Crystal record: Mn4GaC2As (P-6m2)

The starting structure is a calculated one from the Open Quantum Materials Database.

VASP relaxed the cell in r2SCAN, with PBE PAW potentials (C, Mn_pv, Ga_d, As), a 520 eV cutoff, Gaussian smearing of 0.1 eV. A copy was also relaxed with PBEsol (VASP) and the machine-learned potential MACE-MPA-0.

Computing times, on virtual CPUs of a shared Intel Xeon server
Method | k-points | One run
r2SCAN (VASP) | 15×15×3 | not given
PBEsol (VASP) | 15×15×3 | not given
SCAN (VASP) | 15×15×3 | not given
mTASK (VASP) | 15×15×3 | not given
MACE-MPA-0 | n/a | under 1 s on 1 CPU
PBEsol+DMFT (w2dynamics) | 20×20×4 | 13 min on 8 CPUs
One run is the wall time to compute the 8-atom cell from scratch, at fixed geometry with those k-points, plus any analysis of its bands, orbitals and charges, which differs between methods. DMFT's k-points and times are for primitive cells, which can have fewer atoms, and one run covers its bands and all the iterations of its loop.

r2SCAN tends to overstate a metal's moments. The formation energy's elemental references include diamond-cubic C and antiferromagnetic fcc Mn. Optical values are for the mean permittivity over polarisations, from direct transitions, broadened by 0.1 eV or more, and lack excitons, local fields and phonons. They have a k-mesh of their own (22×22×4), which can leave them a few per cent off. Free electrons have Gaussian fillings of 0.2 eV here, and an assumed damping of 0.1 eV. In tests on known metals, the reflectance of orange or red light was typically 5 points off, but up to 30 in coloured ones such as copper and gold. Bulk Mn4GaC2As was computed with parallel spins. At its relaxed geometry under PBEsol, one antiparallel start ends about 120 meV per magnetic atom higher, and no other order was tried. That test may not hold for r2SCAN, which finds much larger moments.

data_Mn4GaC2As
_symmetry_space_group_name_H-M 'P-6m2'
_symmetry_Int_Tables_number 187
_cell_length_a 2.985
_cell_length_b 2.985
_cell_length_c 11.868
_cell_angle_alpha 90
_cell_angle_beta 90
_cell_angle_gamma 120
loop_
_atom_site_label
_atom_site_fract_x
_atom_site_fract_y
_atom_site_fract_z
C1 0.3333 0.6667 0.2547
Mn1 0.6667 0.3333 0.3439
Mn2 0 0 0.1701
Ga1 0.6667 0.3333 0
As1 0 0 0.5

Method | Formation energy (eV/atom) | Spin moment per atom (μB) | Volume per atom (Å³) | Reflectance at 589 nm (%)
r2SCAN | −0.121 | 1.17 | 11.45 | 52.9
PBEsol | −0.167 | 0.81 | 10.72 | 51.9
MACE-MPA-0 | −0.129 | n/a | 10.99 | n/a

It has no band gap in r2SCAN, and the states at the Fermi level are mainly Mn d. In GPAW, PBEsol gives a formation energy of −0.125 eV/atom (while in VASP it gives −0.167 eV/atom). Dynamical mean-field theory (PBEsol+DMFT in w2dynamics; U = 6 eV and J = 0.76 eV on Mn d; a static U of 2 eV on As p) describes the paramagnet at 600 K. Such results depend on U and J, and some true Mott insulators stay metals. The paramagnet is a bad metal, in which d electrons of Mn scatter too strongly to form quasiparticles, so it has no mass enhancement. It has unscreened d moments of up to 1.7 μB.

At 0 K, MACE-MPA-0 finds no imaginary vibration in a supercell of 32 atoms.